WIrO4 (I41md)

The starting structure is that of IrO2 (P4_2/mnm), with 1/2 of the Ir replaced by W in one ordered arrangement.

The geometry is from r2SCAN (our DFT code, 500 eV cutoff) under symmetry constraints. Values from PBE (our DFT code) follow a separate relaxation.

Computing times, on virtual CPUs of a shared Intel Xeon (Granite Rapids) server
Method | k-points | One run
r2SCAN (our DFT code) | 7×7×7 | 1.7 min on 2 CPUs
r2SCAN (VASP) | 7×7×7 | not given
PBE (our DFT code) | 7×7×7 | 81 s on 1 CPU
SCAN (VASP) | 7×7×7 | not given
One run is the wall time to compute the 12-atom cell from scratch, at fixed geometry with those k-points, plus any analysis of its bands, orbitals and charges, which differs between methods.

The density of states is a broadened average over interpolated bands, and can be 20% or more from the value at the Fermi level itself. The k-mesh alone can make changes of about 3% in the density of states, so its trend here is hardly resolved.

The crystal is tetragonal (I41md). Its primitive cell in extended XYZ format, in Å:
12
Lattice="3.2481 3.2481 -3.1475 -3.2481 -3.2481 -3.1475 -3.2481 3.2481 3.1475" pbc="T T T"
O 1.237 3.248 -3.086
O -3.248 2.011 -1.512
O -1.237 3.248 -3.086
O 0 1.237 -4.66
O -1.979 0 -3.192
O -3.248 1.979 1.53
O -1.269 3.248 -0.044
O 0 1.269 -1.618
W 0 3.248 -1.615
W 0 0 -3.189
Ir -3.248 0 -1.568
Ir 0 0 -6.289

At 0 K, PBE finds no imaginary vibration at the zone centre, though the machine-learned potential CHGNet 0.3.0 finds it unstable, with imaginary vibration at the zone centre (down to 55i cm⁻¹).

Formation energy (eV/atom): r2SCAN gives −1.483, PBE gives −1.306
Bulk modulus (GPa): PBE gives 244
Density of states within 0.4 eV of E_F (states/eV per atom): r2SCAN gives 0.44, PBE gives 0.49
Shear modulus (GPa): PBE gives 72